Relaxed structures: Au3In2

In Au3In2, every Au atom was replaced by Cd or Sb. Each began in the structure of Au3In2, and the atoms and the lattice relaxed within its symmetry.

Sb3In2 (P-3m1), relaxed in PBE (VASP):
{"group": "P-3m1", "cell": {"a": 4.505, "c": 8.757}, "sites": [["In", "2d", "1/3", "2/3", 0.609], ["Sb", "1a", 0, 0, 0], ["Sb", "2d", "1/3", "2/3", 0.2028]]}

Cd3In2 (P-3m1), held on the lattice of Au3In2, relaxed in PBE (VASP):
{"group": "P-3m1", "cell": {"a": 4.677, "c": 5.813}, "sites": [["Cd", "1a", 0, 0, 0], ["Cd", "2d", "1/3", "2/3", 0.1588], ["In", "2d", "1/3", "2/3", 0.6422]]}
